Relaxed structures: TaSe2

Sheets with different numbers of (0001) layers were taken from layered TaSe2, stacked as in the bulk. Each sheet stands free in vacuum, and its atoms and in-plane lattice relaxed.

A sheet of TaSe2 (P63/mmc), 4 layers, relaxed in PBE+D3(BJ) (VASP):
12
Lattice="3.437 0 0 -1.7185 2.9765 0 0 0 34.7646" pbc="T T F"
Se 1.718 0.992 6.515
Ta 0 0 8.199
Se 0 1.984 9.864
Se 1.718 0.992 12.642
Ta 0 0 14.314
Se 1.718 0.992 15.985
Se 0 1.984 18.765
Ta 0 0 20.435
Se 1.718 0.992 22.108
Se 0 1.984 24.914
Ta 0 0 26.584
Se 0 1.984 28.269
